Ta2Ti3Ge (R-3m)

Ta2Ti3Ge was built from Ta2V3Ge (R-3m) by replacing V by Ti.

Method
The geometry is from r2SCAN (500 eV cutoff) under symmetry constraints. Values from the hybrid HSE06 follow a separate relaxation.

Computing times, on virtual CPUs of a shared AMD EPYC server
Method | k-points | One run
r2SCAN | 10×10×10 | 68 s on 1 CPU
r2SCAN+SOC | 10×10×10 | 75 s on 2 CPUs
HSE06 | 8×8×8 | 60 s on 6 CPUs
PBEsol+DMFT (w2dynamics) | 10×10×10 | not given
One run is the wall time to compute the 6-atom cell from scratch, at fixed geometry with those k-points, plus any analysis of its bands, orbitals and charges, which differs between methods. DMFT's k-points and times are for primitive cells, which can have fewer atoms, and one run covers its bands and all the iterations of its loop.

A machine-learned potential finds that this structure, once disturbed, distorts and gains at least 59 meV per atom. The plasma energy is the unscreened one, from the bands' slopes on the Fermi surface, which was sampled on a fine grid of its own, and not on the k-mesh. It is not the plasmon's energy, which is shifted by transitions between bands. Among metals that have been measured, Drude fits to optical data mostly come within 10% of such values for simple and noble metals. They are up to about 40% lower for transition metals and their compounds, and lower still for strongly correlated ones. The mean over directions is a root mean square. Spin-orbit coupling can matter with Ta: in tests on metals with 5d elements, it lowered the plasma energy by 5% typically and 17% at most. The product ρλ of resistivity and mean free path follows from the Fermi surface alone, which was sampled on a fine grid of its own, and not on the k-mesh. It assumes one mean free path λ for all electrons, and gives neither ρ nor λ by itself. The smaller it is, the less resistivity a thin film's or wire's surfaces add. As a guide to real films it is rough: among metals that have been measured, fits to resistivity against thickness match it for some, and are larger for most, at times tenfold. The mean over directions is a harmonic one. Spin-orbit coupling can matter with Ta: in tests on W and Pt, it raised ρλ by 10 to 25%. HSE06 tends to make a metal's bands too wide and its moments too large, so a GGA is often nearer to measurement.

Structure
The crystal is trigonal (R-3m). Its primitive cell in extended XYZ format, in Å:
6
Lattice="2.5768 1.4877 4.3416 -2.5768 1.4877 4.3416 0 -2.9754 4.3416" pbc="T T T"
Ti 0 -1.488 2.171
Ti 1.288 0.744 2.171
Ti -1.288 0.744 2.171
Ge 0 0 0
Ta 0 0 4.811
Ta 0 0 8.214

Stability
At 0 K, PBEsol in a DFT program finds no imaginary vibration at the zone centre, though the machine-learned potential MACE-MPA-0 finds it unstable, with imaginary vibration at the zone centre (down to 64i cm⁻¹).

Properties
Formation energy (eV/atom): r2SCAN gives −0.116, HSE06 gives −0.114
Volume per atom (Å³): r2SCAN gives 16.64, HSE06 gives 16.75
Drude plasma energy (mean over directions), in eV: r2SCAN gives 2.90
Resistivity times mean free path, ρλ (mean over directions), in 10⁻¹⁶ Ω m²: r2SCAN gives 14.5

It has no band gap in r2SCAN, and the states at the Fermi level are mainly Ti d and Ta d. It has none in HSE06 either. Dynamical mean-field theory (PBEsol+DMFT in w2dynamics; U = 3.7 eV and J = 0.57 eV on Ti d) describes the paramagnet at 600 K. Such results depend on U and J. The paramagnet is a Fermi liquid. It has a mass enhancement of 1.2 and no large unscreened d moment.